Magnetic moments of HgNiC2O6 (R-3)

The starting structure is that of MgCdC2O6 (R-3), with Mg replaced by Ni, and Cd replaced by Hg.

VASP relaxed the atoms and the lattice in PBE+U, with PBE PAW potentials (C, O, Ni_pv, Hg), a 520 eV cutoff, Gaussian smearing of 0.05 eV, U = 6.2 eV on Ni d and 6×6×6 k-points along the computed cell's own vectors. r2SCAN was run once at that geometry, with no U, from the same starting spins. The spins are collinear and spin–orbit coupling is left out, so no moment has an orbital part. An atom's moment is the part within a sphere round it, so the atoms' moments needn't add up to the cell's. In a test, such moments on V to Ni lay typically 0.2 to 0.4 μB from measured ordered moments. In a test, a search of spin orders like the one below ended with antiparallel spins for three in four known antiferromagnets, and with parallel ones for seven in eight ferromagnets.

Computing times, on virtual CPUs of a shared Intel Xeon server
Method | k-points | Work | Runs | Total CPU time
PBE+U (VASP) | 6×6×6 | 1 cell of 10 atoms, relaxed | 7 | 2.4 h
r2SCAN (VASP) | 6×6×6 | 1 cell of 10 atoms, fixed geometry | 1 | 18 min
A total includes any relaxation, mostly from another method's geometry, and further runs for band edges, spin states, other properties or references, whose cells and meshes can differ.

The PBE+U formation energy is against the pure elements, each relaxed by the same method but with no U on Ni. It includes the fitted corrections of Wang et al. (2021) that the Materials Project uses: −0.687 eV for each O and −2.541 eV for each Ni. In a test on known compounds, such values lay typically 0.05 eV per atom from measured enthalpies, and over 0.18 in one case of ten. It doesn't show whether the crystal is stable against other compounds.

Net spin moment of the 10-atom cell: PBE+U gives 2.00 μB, r2SCAN gives 2.00 μB
Formation energy: PBE+U gives −1.501 eV/atom
Volume: PBE+U gives 11.00 Å³ per atom

In PBE+U the state given has parallel spins, and a gap at the computed k-points. Its spins started with sizes of 3 μB on Ni. The crystal was first relaxed from a start with parallel spins, and two other patterns of signs were then tried at that geometry. The first state is the one given. The nearest other had antiparallel spins that cancel, and lay within 1 meV per atom of Ni of it, above or below. So small a difference leaves the true order open. The relaxation kept the symmetry of the atoms and their starting spins. Any distortions of under 0.02 Å were then averaged out.

The crystal is trigonal, R-3 (No. 148, hexagonal axes), with a = 4.867 Å, c = 16.076 Å. These and the sites are of the conventional cell, and the computed one has 10 atoms.

Element | Site | Position | Spin moment in PBE+U (μB) | Spin moment in r2SCAN (μB)
C | 6c | 0, 0, 0.2415 | 0.00 | 0.01
O | 18f | 0.4190, 0.0510, 0.0909 | 0.02 | 0.04
Ni | 3b | 0, 0, 1/2 | 1.81 | 1.72
Hg | 3a | 0, 0, 0 | 0.00 | 0.01